Relaxed structures: BaMn2N3

In BaMn2N3, every Ba atom was replaced by Ca, Sr or Pb. Each began in the structure of BaMn2N3, and the atoms and the lattice relaxed within its symmetry.

BaMn2N3 (Cmcm), relaxed in PBEsol (VASP):
{"group": "Cmcm", "cell": {"a": 7.583, "b": 9.837, "c": 4.696}, "sites": [["Ba", "4c", 0, 0.1895, 0.75], ["Mn", "8e", 0.1624, 0.5, 0], ["N", "4c", 0, 0.4178, 0.25], ["N", "8g", 0.2177, 0.0951, 0.25]]}

CaMn2N3 (Cmcm), unstable to distortion according to a learned potential, relaxed in PBEsol (VASP):
{"group": "Cmcm", "cell": {"a": 7.161, "b": 9.031, "c": 4.641}, "sites": [["Ca", "4c", 0, 0.1902, 0.75], ["Mn", "8e", 0.1709, 0.5, 0], ["N", "4c", 0, 0.4089, 0.25], ["N", "8g", 0.204, 0.1063, 0.25]]}

SrMn2N3 (Cmcm), unstable to distortion according to a learned potential, relaxed in PBEsol (VASP):
{"group": "Cmcm", "cell": {"a": 7.359, "b": 9.412, "c": 4.667}, "sites": [["Mn", "8e", 0.1669, 0.5, 0], ["N", "4c", 0, 0.4133, 0.25], ["N", "8g", 0.2103, 0.1007, 0.25], ["Sr", "4c", 0, 0.19, 0.75]]}

PbMn2N3 (Cmcm), unstable to distortion according to a learned potential, relaxed in PBEsol (VASP):
{"group": "Cmcm", "cell": {"a": 7.126, "b": 9.51, "c": 4.741}, "sites": [["Mn", "8e", 0.1724, 0.5, 0], ["N", "4c", 0, 0.4191, 0.25], ["N", "8g", 0.2072, 0.1026, 0.25], ["Pb", "4c", 0, 0.1839, 0.75]]}

SrMn2N3 (Cmcm), held on the lattice of BaMn2N3, relaxed in r2SCAN (VASP):
{"group": "Cmcm", "cell": {"a": 7.691, "b": 9.956, "c": 4.716}, "sites": [["Mn", "8e", 0.162, 0.5, 0], ["N", "4c", 0, 0.4192, 0.25], ["N", "8g", 0.2196, 0.0955, 0.25], ["Sr", "4c", 0, 0.1887, 0.75]]}

SrMn2N3 (Cmcm), held on the lattice of BaMn2N3, relaxed in PBEsol (VASP):
{"group": "Cmcm", "cell": {"a": 7.583, "b": 9.837, "c": 4.696}, "sites": [["Mn", "8e", 0.1637, 0.5, 0], ["N", "4c", 0, 0.4186, 0.25], ["N", "8g", 0.2172, 0.097, 0.25], ["Sr", "4c", 0, 0.1902, 0.75]]}
